Relaxed structures: La3Ti2AlO9

Shear strain was applied to La3Ti2AlO9 between [0001] and [11-20]. The strain is the decrease of the right angle between them, in hundredths of a radian. Indices refer to the conventional cell of the ordered crystal (P-3m1). On the cubic axes of the simpler crystal in which Ti and Al aren't told apart, [0001] is of the type <111> and [11-20] is of the type <110>. Only the atoms relaxed in the strained cells.

La3Ti2AlO9 (P-3m1), +1.5% shear strain between [0001] and [11-20], spin-polarized, relaxed in PBE (VASP):
{"group": "P-1", "cell": {"a": 5.528, "b": 5.528, "c": 6.781, "alpha": 90.43, "beta": 90.43, "gamma": 120.0}, "sites": [["Al", "1f", 0.5, 0, 0.5], ["La", "1d", 0.5, 0, 0], ["La", "2i", 0.1656, 0.3323, 0.6607], ["O", "1a", 0, 0, 0], ["O", "1c", 0, 0.5, 0], ["O", "1e", 0.5, 0.5, 0], ["O", "2i", 0.1747, 0.8379, 0.6606], ["O", "2i", 0.3359, 0.1613, 0.3399], ["O", "2i", 0.3366, 0.6753, 0.3396], ["Ti", "2i", 0.1672, 0.3339, 0.1668]]}

La3Ti2AlO9 (P-3m1), +3% shear strain between [0001] and [11-20], spin-polarized, relaxed in PBE (VASP):
{"group": "P-1", "cell": {"a": 5.528, "b": 5.528, "c": 6.782, "alpha": 90.86, "beta": 90.86, "gamma": 119.99}, "sites": [["Al", "1f", 0.5, 0, 0.5], ["La", "1d", 0.5, 0, 0], ["La", "2i", 0.1645, 0.3314, 0.6609], ["O", "1a", 0, 0, 0], ["O", "1c", 0, 0.5, 0], ["O", "1e", 0.5, 0.5, 0], ["O", "2i", 0.1747, 0.8378, 0.661], ["O", "2i", 0.3342, 0.1606, 0.3407], ["O", "2i", 0.3359, 0.6762, 0.3392], ["Ti", "2i", 0.1677, 0.3346, 0.1669]]}

La3Ti2AlO9 (P-3m1), +4.5% shear strain between [0001] and [11-20], spin-polarized, relaxed in PBE (VASP):
{"group": "P-1", "cell": {"a": 5.528, "b": 5.528, "c": 6.783, "alpha": 91.29, "beta": 91.29, "gamma": 119.99}, "sites": [["Al", "1f", 0.5, 0, 0.5], ["La", "1d", 0.5, 0, 0], ["La", "2i", 0.1637, 0.3312, 0.6614], ["O", "1a", 0, 0, 0], ["O", "1c", 0, 0.5, 0], ["O", "1e", 0.5, 0.5, 0], ["O", "2i", 0.1754, 0.8357, 0.6618], ["O", "2i", 0.3322, 0.1627, 0.3438], ["O", "2i", 0.3344, 0.6796, 0.3367], ["Ti", "2i", 0.168, 0.3358, 0.1672]]}
